Orthorhombic Pb2Zr2N3Br3 from first principles

Pb2Zr2N3Br3 was derived from Pb2Zr2N3Cl3 (Pmm2; itself made from PbTiO3 by substitution) by replacing Cl by Br.

PBE: plane-wave DFT, gave the structure

Computing times, on virtual CPUs of a shared Intel Xeon (Granite Rapids) server
Method | k-points | One run
PBE | 7×3×8 | 2.9 min on 1 CPU
r2SCAN | 7×3×8 | 4.3 min on 1 CPU
One run is the wall time to compute the 10-atom cell from scratch, at fixed geometry with those k-points, plus any analysis of its bands, orbitals and charges, which differs between methods.

An atom moved by 1.6 Å as the cell relaxed, so its bonds may not be those that it was built with. A machine-learned potential finds that this structure, once disturbed, distorts and gains at least 247 meV per atom. The density of states is a broadened average over interpolated bands, and can be 20% or more from the value at the Fermi level itself. The formation energy's elemental references include the Br2 molecule.

data_Pb2Zr2N3Br3
_symmetry_space_group_name_H-M 'Pmm2'
_symmetry_Int_Tables_number 25
_cell_length_a 4.5
_cell_length_b 13.51
_cell_length_c 4.163
_cell_angle_alpha 90
_cell_angle_beta 90
_cell_angle_gamma 90
loop_
_atom_site_label
_atom_site_fract_x
_atom_site_fract_y
_atom_site_fract_z
N1 0.5 0.3407 0.8681
N2 0.5 0.5 0.3681
Br1 0.5 0 0.8337
Br2 0 0.2264 0.3735
Zr1 0.5 0.3516 0.3674
Pb1 0 0 0.3322
Pb2 0 0.5 0.8677

Method | Formation energy (eV/atom) | Volume per atom (Å³) | Density of states at E_F (states/eV per atom)
PBE | −0.505 | 25.30 | 0.42

It has no band gap in PBE, and the states at the Fermi level are mainly N p. The machine-learned potential PET-MAD-S 1.6 has no result, as it relaxes the crystal to another structure.